Relaxed structures: RuSi

Films of RuSi with (001) faces were cut to different thicknesses. Each has the bulk's composition, and bare surfaces. The in-plane lattice was held at the bulk's, and all atoms relaxed.

The (001) surface of RuSi (P213), 11.8 Å film, relaxed in PBE:
20
Lattice="4.7357 0 0 0 4.7357 0 0 0 23.6143" pbc="T T F"
Ru 3.9 4.016 6.724
Si 3.135 1.659 6.762
Si 1.545 4.013 7.393
Ru 0.698 1.719 7.641
Ru 2.958 0.644 8.968
Si 3.947 3.119 8.964
Si 0.729 0.782 9.855
Ru 1.75 2.989 10.019
Ru 4.123 4.11 11.234
Si 3.135 1.613 11.394
Si 1.6 3.981 12.22
Ru 0.613 1.742 12.38
Ru 2.986 0.621 13.596
Si 4.007 3.15 13.759
Ru 1.777 3.012 14.647
Si 0.789 0.751 14.65
Ru 4.038 4.087 15.974
Si 3.191 1.645 16.221
Ru 0.836 1.648 16.891
Si 1.601 4.027 16.852

The (001) surface of RuSi (P213), 16.6 Å film, relaxed in PBE:
28
Lattice="4.7357 0 0 0 4.7357 0 0 0 28.3499" pbc="T T F"
Ru 3.91 4.016 6.73
Si 3.133 1.66 6.766
Si 1.555 4.012 7.377
Ru 0.701 1.719 7.637
Ru 2.952 0.643 8.974
Si 3.946 3.118 8.967
Si 0.722 0.783 9.847
Ru 1.747 2.986 10.021
Ru 4.121 4.116 11.244
Si 3.137 1.611 11.388
Si 1.6 3.973 12.216
Ru 0.611 1.755 12.39
Ru 2.976 0.611 13.604
Si 3.967 3.134 13.753
Si 0.769 0.767 14.597
Ru 1.759 2.979 14.746
Ru 4.125 4.123 15.96
Si 3.136 1.605 16.134
Si 1.599 3.979 16.962
Ru 0.615 1.748 17.106
Ru 2.989 0.618 18.329
Si 4.014 3.151 18.503
Si 0.79 0.75 19.383
Ru 1.784 3.011 19.376
Ru 4.035 4.087 20.713
Si 3.181 1.645 20.973
Ru 0.826 1.648 21.619
Si 1.602 4.028 21.584

The (001) surface of RuSi (P213), 21.3 Å film, relaxed in PBE:
36
Lattice="4.7357 0 0 0 4.7357 0 0 0 33.0855" pbc="T T F"
Ru 3.912 4.015 6.728
Si 3.136 1.657 6.763
Si 1.556 4.01 7.38
Ru 0.701 1.718 7.638
Ru 2.952 0.643 8.973
Si 3.947 3.12 8.965
Si 0.721 0.784 9.847
Ru 1.748 2.986 10.022
Ru 4.122 4.115 11.244
Si 3.138 1.61 11.39
Si 1.601 3.972 12.215
Ru 0.611 1.755 12.39
Ru 2.976 0.611 13.608
Si 3.965 3.135 13.754
Si 0.768 0.769 14.593
Ru 1.757 2.98 14.751
Ru 4.124 4.125 15.969
Si 3.138 1.601 16.124
Si 1.598 3.969 16.961
Ru 0.612 1.757 17.117
Ru 2.979 0.612 18.334
Si 3.968 3.137 18.493
Si 0.77 0.767 19.332
Ru 1.76 2.979 19.477
Ru 4.124 4.123 20.696
Si 3.135 1.605 20.871
Si 1.598 3.978 21.696
Ru 0.614 1.747 21.841
Ru 2.988 0.618 23.064
Si 4.015 3.152 23.238
Si 0.789 0.752 24.12
Ru 1.784 3.011 24.113
Ru 4.035 4.085 25.447
Si 3.179 1.642 25.705
Si 1.6 4.025 26.322
Ru 0.824 1.648 26.357
